SmMnCo3B (P6/mmm)

The starting structure is that of NdFeCo3B (P6/mmm), with Nd replaced by Sm, and Fe replaced by Mn.

Method
VASP relaxed the atoms and the lattice in PBE, with PBE PAW potentials (B, Mn_pv, Co, Sm_3), a 520 eV cutoff, Gaussian smearing of 0.1 eV and 6×6×2 k-points along the computed cell's own vectors. The spins are collinear and spin–orbit coupling is left out, so no moment has an orbital part. An atom's moment is the part within a sphere round it, so the atoms' moments needn't add up to the cell's. In a test, such moments on V to Ni lay typically 0.2 to 0.4 μB from measured ordered moments. In a test, a search of spin orders like the one below ended with antiparallel spins for three in four known antiferromagnets, and with parallel ones for seven in eight ferromagnets.

Computing times, on virtual CPUs of a shared server
Method | k-points | Work | Runs | Total CPU time
PBE (VASP) | 6×6×2 | 1 cell of 24 atoms, relaxed | 8 | 3.8 h
A total includes any relaxation, mostly from another method's geometry, and further runs for band edges, spin states, other properties or references, whose cells and meshes can differ.

The 4f electrons of Sm are frozen in the core, as in Sm³⁺, so no computed moment includes theirs. By Hund's rules the free ion has 0.71 μB, from spin and orbit together, and a crystal's field can lower that. The PBE formation energy is against the pure elements, each relaxed by the same method, and has no fitted corrections. In a test on known compounds, such values lay typically 0.05 eV per atom from measured enthalpies, and over 0.18 in one case of ten. It doesn't show whether the crystal is stable against other compounds.

Results
Net spin moment of the 24-atom cell, without the 4f electrons of Sm: PBE gives 0.00 μB
Formation energy: PBE gives −0.262 eV/atom
Volume: PBE gives 12.83 Å³ per atom

In PBE the state given has antiparallel spins that cancel, and no gap or one of under 0.1 eV. Its spins started with sizes of 4 μB on Mn. The cell was doubled to hold this order. The crystal was first relaxed from a start with parallel spins, and two other patterns of signs were then tried at that geometry. The lower lay 35 meV per atom of Mn below the first state, so it was relaxed in its turn and is the one given. The first had parallel spins, with a net moment of 13.43 μB for this cell. An order that wasn't tried may lie lower. The relaxation kept the symmetry of the atoms and their starting spins. Any distortions of under 0.02 Å were then averaged out.

Structure
The crystal is hexagonal (P6/mmm). Its 24-atom cell in POSCAR format:
SmMnCo3B
1.0
5.1074 0 0
-2.5537 4.4231 0
0 0 13.6316
B Mn Co Sm
4 4 12 4
Direct
0.3333 0.6667 0.25
0.6667 0.3333 0.25
0.3333 0.6667 0.75
0.6667 0.3333 0.75
0.3333 0.6667 0
0.6667 0.3333 0
0.3333 0.6667 0.5
0.6667 0.3333 0.5
0.5 0 0.3534
0 0.5 0.3534
0.5 0.5 0.3534
0.5 0 0.1466
0 0.5 0.1466
0.5 0.5 0.1466
0.5 0 0.8534
0 0.5 0.8534
0.5 0.5 0.8534
0.5 0 0.6466
0 0.5 0.6466
0.5 0.5 0.6466
0 0 0
0 0 0.25
0 0 0.5
0 0 0.75

Spin moments in μB, without the 4f electrons of Sm, in the same order of atoms:
PBE: 0.00 0.00 0.00 0.00 2.98 −2.98 −2.98 2.98 0.00 0.00 0.00 0.00 0.00 0.00 0.00 0.00 0.00 0.00 0.00 0.00 0.00 0.00 0.00 0.00